Relaxed structures: TaRu2Ag

Hydrostatic pressure was applied to TaRu2Ag. The atoms and the lattice relaxed at each pressure.

TaRu2Ag (Fm-3m), unstable to distortion according to a learned potential, relaxed in PBEsol (Quantum ESPRESSO):
{"group": "Fm-3m", "cell": {"a": 6.226}, "sites": [["Ag", "4a", 0, 0, 0], ["Ru", "8c", 0.25, 0.25, 0.25], ["Ta", "4b", 0, 0, 0.5]]}

TaRu2Ag (Fm-3m), at 5 GPa, relaxed in PBEsol (Quantum ESPRESSO):
{"group": "Fm-3m", "cell": {"a": 6.186}, "sites": [["Ag", "4a", 0, 0, 0], ["Ru", "8c", 0.25, 0.25, 0.25], ["Ta", "4b", 0, 0, 0.5]]}

TaRu2Ag (Fm-3m), at 5 GPa, relaxed in PBE (SIESTA):
{"group": "Fm-3m", "cell": {"a": 6.27}, "sites": [["Ag", "4a", 0, 0, 0], ["Ru", "8c", 0.25, 0.25, 0.25], ["Ta", "4b", 0, 0, 0.5]]}

TaRu2Ag (Fm-3m), at 10 GPa, relaxed in PBEsol (Quantum ESPRESSO):
{"group": "Fm-3m", "cell": {"a": 6.149}, "sites": [["Ag", "4a", 0, 0, 0], ["Ru", "8c", 0.25, 0.25, 0.25], ["Ta", "4b", 0, 0, 0.5]]}

TaRu2Ag (Fm-3m), at 10 GPa, relaxed in PBE (SIESTA):
{"group": "Fm-3m", "cell": {"a": 6.228}, "sites": [["Ag", "4a", 0, 0, 0], ["Ru", "8c", 0.25, 0.25, 0.25], ["Ta", "4b", 0, 0, 0.5]]}

TaRu2Ag (Fm-3m), at 15 GPa, relaxed in PBEsol (Quantum ESPRESSO):
{"group": "Fm-3m", "cell": {"a": 6.116}, "sites": [["Ag", "4a", 0, 0, 0], ["Ru", "8c", 0.25, 0.25, 0.25], ["Ta", "4b", 0, 0, 0.5]]}

TaRu2Ag (Fm-3m), at 15 GPa, relaxed in PBE (SIESTA):
{"group": "Fm-3m", "cell": {"a": 6.193}, "sites": [["Ag", "4a", 0, 0, 0], ["Ru", "8c", 0.25, 0.25, 0.25], ["Ta", "4b", 0, 0, 0.5]]}

TaRu2Ag (Fm-3m), at 20 GPa, relaxed in PBEsol (Quantum ESPRESSO):
{"group": "Fm-3m", "cell": {"a": 6.085}, "sites": [["Ag", "4a", 0, 0, 0], ["Ru", "8c", 0.25, 0.25, 0.25], ["Ta", "4b", 0, 0, 0.5]]}

TaRu2Ag (Fm-3m), at 20 GPa, relaxed in PBE (ABINIT):
{"group": "Fm-3m", "cell": {"a": 6.152}, "sites": [["Ag", "4a", 0, 0, 0], ["Ru", "8c", 0.25, 0.25, 0.25], ["Ta", "4b", 0, 0, 0.5]]}
